Relaxed structures: WMoTe4

In WMoTe4, every Mo atom was replaced by Ti, Nb or Re. Each began in the structure of WMoTe4, and the atoms and the lattice relaxed within its symmetry.

WMoTe4 (Cmm2), relaxed in rev-vdW-DF2 (VASP):
{"group": "Cmm2", "cell": {"a": 3.55, "b": 14.424, "c": 6.11}, "sites": [["Mo", "2b", 0, 0.5, 0.5017], ["Te", "4e", 0, 0.126, 0.6667], ["Te", "4e", 0, 0.3741, 0.1677], ["W", "2a", 0, 0, 0.0004]]}

WTiTe4 (Cmm2), relaxed in rev-vdW-DF2 (VASP):
{"group": "Cmm2", "cell": {"a": 3.625, "b": 13.836, "c": 6.293}, "sites": [["Te", "4e", 0, 0.1337, 0.6664], ["Te", "4e", 0, 0.374, 0.1648], ["Ti", "2b", 0, 0.5, 0.5199], ["W", "2a", 0, 0, 0.9888]]}

WNbTe4 (Cmm2), relaxed in rev-vdW-DF2 (VASP):
{"group": "Cmm2", "cell": {"a": 3.639, "b": 13.903, "c": 6.218}, "sites": [["Nb", "2b", 0, 0.5, 0.5164], ["Te", "4e", 0, 0.135, 0.6695], ["Te", "4e", 0, 0.3734, 0.1642], ["W", "2a", 0, 0, 0.9872]]}

WReTe4 (Cmm2), unstable to distortion according to a learned potential, relaxed in rev-vdW-DF2 (VASP) (doubtful: two programs disagree under rev-vdW-DF2):
{"group": "Cmm2", "cell": {"a": 3.416, "b": 15.05, "c": 6.222}, "sites": [["Re", "2b", 0, 0.5, 0.4434], ["Te", "4e", 0, 0.1076, 0.6738], ["Te", "4e", 0, 0.3657, 0.1649], ["W", "2a", 0, 0, 0.0503]]}
